Relaxed structures: WMoO6

Biaxial strain was applied to WMoO6 in the (001) plane. Positive strain is tensile. Indices refer to the conventional cell of the ordered crystal (P21/m). The atoms and the rest of the lattice relaxed, so that the only stress is the imposed one.

WMoO6 (P21/m), -1.5% biaxial strain in the (001) plane, relaxed in rev-vdW-DF2 (VASP):
{"group": "P2_1/m", "cell": {"a": 3.783, "b": 3.682, "c": 14.567, "beta": 90.5}, "sites": [["Mo", "2e", 0.4506, 0.75, 0.6034], ["O", "2e", 0.0013, 0.75, 0.9343], ["O", "2e", 0.015, 0.25, 0.4167], ["O", "2e", 0.0218, 0.75, 0.2223], ["O", "2e", 0.4772, 0.75, 0.7187], ["O", "2e", 0.4873, 0.25, 0.9146], ["O", "2e", 0.492, 0.75, 0.434], ["W", "2e", 0.0282, 0.75, 0.1051]]}

WMoO6 (P21/m), -0.75% biaxial strain in the (001) plane, relaxed in rev-vdW-DF2 (VASP):
{"group": "P2_1/m", "cell": {"a": 3.811, "b": 3.71, "c": 14.383, "beta": 90.38}, "sites": [["Mo", "2e", 0.4459, 0.75, 0.6029], ["O", "2e", 0.0013, 0.75, 0.9338], ["O", "2e", 0.0157, 0.25, 0.416], ["O", "2e", 0.0233, 0.75, 0.2234], ["O", "2e", 0.4758, 0.75, 0.7197], ["O", "2e", 0.4857, 0.25, 0.9141], ["O", "2e", 0.4943, 0.75, 0.4339], ["W", "2e", 0.0348, 0.75, 0.1048]]}

WMoO6 (P21/m), +1.5% biaxial strain in the (001) plane, other dimensions held, relaxed in rev-vdW-DF2 (VASP):
{"group": "P2_1/m", "cell": {"a": 3.898, "b": 3.794, "c": 14.207, "beta": 90.31}, "sites": [["Mo", "2e", 0.4333, 0.75, 0.5999], ["O", "2e", 0.0028, 0.25, 0.066], ["O", "2e", 0.0165, 0.25, 0.4158], ["O", "2e", 0.0268, 0.75, 0.2218], ["O", "2e", 0.4746, 0.75, 0.718], ["O", "2e", 0.4832, 0.25, 0.9144], ["O", "2e", 0.4977, 0.25, 0.5653], ["W", "2e", 0.0517, 0.75, 0.1017]]}
